Relaxed structures: MnFe3Co3

Films of MnFe3Co3 with (11-20) faces were cut to different thicknesses. Each has the bulk's composition, and bare surfaces. The in-plane lattice was held at the bulk's, and all atoms relaxed.

MnFe3Co3 (R3m), spin-polarized, relaxed in r2SCAN (doubtful):
{"group": "R3m", "cell": {"a": 2.56, "c": 43.717}, "sites": [["Co", "3a", 0, 0, 0.2878], ["Co", "3a", 0, 0, 0.7118], ["Co", "3a", 0, 0, 0.9998], ["Fe", "3a", 0, 0, 0.4259], ["Fe", "3a", 0, 0, 0.5741], ["Fe", "3a", 0, 0, 0.8585], ["Mn", "3a", 0, 0, 0.142]]}

The (11-20) surface of MnFe3Co3 (R3m), 3.7 Å film, spin-polarized, relaxed in PBEsol (doubtful):
21
Lattice="14.0978 -0.0012 0 -0.4228 4.2092 0 0 0 15.4412" pbc="T T F"
Mn 5.711 2.66 6.371
Fe 10.032 0.075 6.495
Fe 8.059 1.722 6.525
Co 1.881 0.966 6.595
Co 13.871 2.065 6.604
Co 11.807 3.199 6.582
Fe 3.566 4.03 6.559
Mn 6.029 0.64 7.721
Co 11.963 1.049 7.721
Fe 3.769 1.903 7.721
Fe 9.96 2.264 7.721
Co 1.642 3.069 7.721
Fe 7.64 3.731 7.721
Co 13.666 4.196 7.721
Co 1.881 0.966 8.847
Co 13.871 2.065 8.837
Fe 10.032 0.075 8.946
Fe 8.059 1.722 8.916
Co 11.807 3.199 8.859
Fe 3.566 4.03 8.882
Mn 5.711 2.66 9.071

The (11-20) surface of MnFe3Co3 (R3m), 3.7 Å film, spin-polarized, relaxed in r2SCAN (doubtful):
21
Lattice="14.6439 -0.0148 0 -0.4432 4.4125 0 0 0 15.4412" pbc="T T F"
Mn 5.965 2.799 6.253
Fe 10.518 0.069 6.524
Fe 8.39 1.333 6.519
Fe 3.556 4.208 6.487
Co 1.971 1.269 6.623
Co 14.396 2.301 6.627
Co 12.277 3.391 6.628
Co -0.018 0.168 7.721
Mn 6.163 0.557 7.721
Co 12.445 1.153 7.721
Fe 3.957 2.062 7.721
Fe 10.35 2.324 7.721
Co 1.612 3.43 7.721
Fe 7.999 3.529 7.721
Co 1.971 1.269 8.818
Co 14.396 2.301 8.815
Co 12.277 3.391 8.813
Fe 10.518 0.069 8.917
Fe 8.39 1.333 8.922
Fe 3.556 4.208 8.954
Mn 5.965 2.799 9.188

The (11-20) surface of MnFe3Co3 (R3m), 4.9 Å film, spin-polarized, relaxed in PBEsol (doubtful):
28
Lattice="14.0978 -0.0012 0 -0.4228 4.2092 0 0 0 16.6619" pbc="T T F"
Fe 8.003 1.816 6.421
Fe 9.615 4.207 6.381
Mn 5.76 2.885 6.535
Fe 3.534 4.008 6.492
Co 1.884 0.93 6.636
Co 13.867 2.023 6.626
Co 11.746 3.113 6.635
Mn 6.002 0.798 7.596
Co 11.992 0.996 7.65
Fe 3.832 1.87 7.718
Fe 9.874 2.117 7.659
Co 1.687 3.017 7.672
Fe 7.716 3.869 7.671
Co 13.677 4.118 7.667
Fe 3.621 3.975 8.944
Fe 10.086 0.013 9.003
Co 1.899 0.912 8.99
Fe 7.928 1.764 8.991
Co 13.888 2.013 8.994
Co 11.781 3.101 9.011
Mn 5.791 2.903 9.066
Co 11.957 1.009 10.026
Co 1.673 3.034 10.026
Co 13.655 4.128 10.036
Mn 5.971 0.78 10.127
Fe 3.745 1.903 10.17
Fe 7.791 3.921 10.241
Fe 9.827 2.102 10.281

The (11-20) surface of MnFe3Co3 (R3m), 4.9 Å film, spin-polarized, relaxed in r2SCAN (doubtful):
28
Lattice="14.6439 -0.0148 0 -0.4432 4.4125 0 0 0 16.6619" pbc="T T F"
Mn 5.959 2.816 6.152
Fe 10.549 0.072 6.408
Fe 3.5 4.22 6.414
Fe 8.393 1.388 6.463
Co 1.946 1.248 6.631
Co 14.401 2.287 6.704
Co 12.24 3.37 6.703
Co -0.001 0.109 7.65
Mn 6.185 0.595 7.62
Co 12.491 1.147 7.646
Fe 8.056 3.563 7.633
Fe 3.91 2.067 7.655
Fe 10.326 2.298 7.651
Co 1.672 3.398 7.679
Fe 10.547 0.091 9.011
Co 1.894 1.192 8.983
Fe 8.278 1.357 9.028
Co -0.222 2.315 9.012
Mn 5.964 2.801 9.041
Co 12.269 3.354 9.016
Fe 3.689 4.273 9.007
Co 14.622 0.08 9.958
Co 12.461 1.163 9.959
Co 1.724 3.454 10.031
Fe 3.722 2.014 10.248
Fe 8.172 3.595 10.199
Fe 10.328 2.278 10.254
Mn 6.18 0.61 10.509

The (11-20) surface of MnFe3Co3 (R3m), 6.1 Å film, spin-polarized, relaxed in PBEsol (doubtful):
35
Lattice="14.0978 -0.0012 0 -0.4228 4.2092 0 0 0 17.8825" pbc="T T F"
Fe 10.069 0.058 6.363
Fe 7.993 1.719 6.438
Mn 5.742 2.801 6.473
Fe 3.539 4.021 6.538
Co 1.873 0.931 6.603
Co 13.874 2.042 6.594
Co 11.78 3.172 6.595
Fe 9.88 2.198 7.638
Fe 7.703 3.8 7.648
Mn 5.984 0.732 7.724
Co 11.975 1.042 7.676
Fe 3.814 1.874 7.72
Co 1.687 3.024 7.7
Co 13.675 4.149 7.675
Fe 10.048 0.076 8.941
Co 1.921 0.915 8.941
Fe 7.877 1.707 8.941
Co 13.875 2.03 8.941
Mn 5.777 2.834 8.941
Co 11.788 3.169 8.941
Fe 3.676 3.983 8.941
Mn 5.984 0.732 10.159
Co 11.975 1.042 10.206
Fe 3.814 1.874 10.162
Fe 9.88 2.198 10.245
Co 1.687 3.024 10.183
Fe 7.703 3.8 10.234
Co 13.675 4.149 10.208
Co 1.873 0.931 11.279
Co 13.874 2.042 11.288
Co 11.78 3.172 11.288
Fe 3.539 4.021 11.344
Fe 7.993 1.719 11.444
Mn 5.742 2.801 11.41
Fe 10.069 0.058 11.519

The (11-20) surface of MnFe3Co3 (R3m), 6.1 Å film, spin-polarized, relaxed in r2SCAN (doubtful):
35
Lattice="14.6439 -0.0148 0 -0.4432 4.4125 0 0 0 17.8825" pbc="T T F"
Mn 5.96 2.782 6.078
Fe 10.564 0.102 6.369
Fe 8.407 1.401 6.432
Fe 3.471 4.158 6.385
Co 1.946 1.255 6.616
Co 14.377 2.305 6.659
Co 12.257 3.439 6.663
Mn 6.159 0.553 7.543
Fe 3.923 2.042 7.615
Fe 10.338 2.332 7.621
Fe 8.057 3.554 7.591
Co 0 0.131 7.716
Co 12.465 1.188 7.692
Co 1.652 3.38 7.678
Fe 10.524 0.109 8.941
Co 1.914 1.173 8.941
Fe 8.28 1.31 8.941
Co -0.225 2.303 8.941
Mn 6.009 2.769 8.941
Co 12.318 3.409 8.941
Fe 3.659 4.236 8.941
Co 0 0.131 10.166
Co 12.465 1.188 10.19
Co 1.652 3.38 10.204
Mn 6.159 0.553 10.34
Fe 3.923 2.042 10.267
Fe 10.338 2.332 10.262
Fe 8.057 3.554 10.292
Co 14.377 2.305 11.224
Co 12.257 3.439 11.219
Co 1.946 1.255 11.267
Fe 10.564 0.102 11.513
Fe 8.407 1.401 11.45
Fe 3.471 4.158 11.497
Mn 5.96 2.782 11.805
